Relaxed structures: Pb2ZrTiO6

The amount of F in Pb2ZrTiO6 was varied, by putting it in place of one O atom (next to 2 Ti) in cells of 20 and 10 atoms. In each cell the atoms and the lattice relaxed.

F substituting for O (next to 2 Ti) in Pb2ZrTiO6 (Pmm2), 8.33% F, spin-polarized, relaxed in r2SCAN (VASP) (doubtful: the cells may differ in a second way, such as a distortion that only some of them made, so their differences needn't come from the stated change):
20
Lattice="-4.2415 0 -4.0854 4.2419 0 -4.0853 0 -8.0328 0" pbc="T T T"
O 1.911 -6.119 -6.303
O 1.911 -1.927 -6.303
F -0.176 -0.007 -6.259
O -0.029 -4.023 -6.096
Pb 0.405 -6.042 -4.28
Pb 0.405 -2.004 -4.28
O 1.963 -0.007 -4.335
Pb -3.845 -6.134 -4.192
O -2.472 -4.023 -4.234
O 2.059 -4.023 -4.243
Pb -3.845 -1.913 -4.192
O -2.373 -0.007 -4.144
O -0.029 -4.023 -2.393
O 1.924 -6.1 -2.165
Zr -1.99 -4.023 -2.215
Zr 2.23 -4.023 -2.179
O 1.924 -1.946 -2.165
Ti -1.901 -0.007 -2.177
O -0.107 -0.007 -2.219
Ti 1.994 -0.007 -2.21

F substituting for O (next to 2 Ti) in Pb2ZrTiO6 (Pmm2), 8.33% F, spin-polarized, relaxed in PBEsol (VASP) (doubtful: the cells may differ in a second way, such as a distortion that only some of them made, so their differences needn't come from the stated change):
20
Lattice="-4.1493 0 -4.0439 4.1568 0 -4.0511 0 -8.0459 0" pbc="T T T"
O 1.875 -6.127 -6.248
O 1.875 -1.933 -6.248
F -0.152 -0.007 -6.169
O -0.015 -4.03 -5.863
Pb -3.81 -6.174 -4.171
Pb 0.336 -6.019 -4.239
O -2.557 -4.03 -4.191
O 2.195 -4.03 -4.202
Pb 0.336 -2.04 -4.239
Pb -3.81 -1.885 -4.171
O -2.291 -0.007 -4.155
O 2.038 -0.007 -4.226
O -0.021 -4.03 -2.542
Zr -1.987 -4.03 -2.196
Zr 2.154 -4.03 -2.153
Ti -1.878 -0.007 -2.151
O -0.044 -0.007 -2.225
Ti 1.933 -0.007 -2.233
O 1.923 -6.11 -2.126
O 1.923 -1.95 -2.126

F substituting for O (next to 2 Ti) in Pb2ZrTiO6 (Pmm2), 16.7% F, spin-polarized, relaxed in r2SCAN (VASP) (doubtful: the cells may differ in a second way, such as a distortion that only some of them made, so their differences needn't come from the stated change):
10
Lattice="-4.2359 0 0 0 0 -4.0807 0 -8.1703 0" pbc="T T T"
F -4.161 -8.165 -2.187
Ti -2.079 -8.165 -2.187
O -1.937 -6.166 -2.187
Zr -2.267 -4.08 -2.187
O -0.003 -4.08 -2.187
O -1.937 -1.994 -2.187
O -1.951 -8.165 -0.146
Pb -0.465 -6.12 -0.146
O -1.919 -4.08 -0.146
Pb -0.465 -2.04 -0.146

F substituting for O (next to 2 Ti) in Pb2ZrTiO6 (Pmm2), 16.7% F, spin-polarized, relaxed in PBEsol (VASP) (doubtful: the cells may differ in a second way, such as a distortion that only some of them made, so their differences needn't come from the stated change):
10
Lattice="-4.2021 0 0 0 0 -4.065 0 -8.1059 0" pbc="T T T"
F -4.118 -8.101 -2.178
Ti -2.056 -8.101 -2.178
O -1.94 -6.132 -2.178
Zr -2.246 -4.048 -2.178
O -0.022 -4.048 -2.178
O -1.94 -1.964 -2.178
O -1.933 -8.101 -0.146
Pb -0.439 -6.063 -0.146
O -1.912 -4.048 -0.146
Pb -0.439 -2.032 -0.146
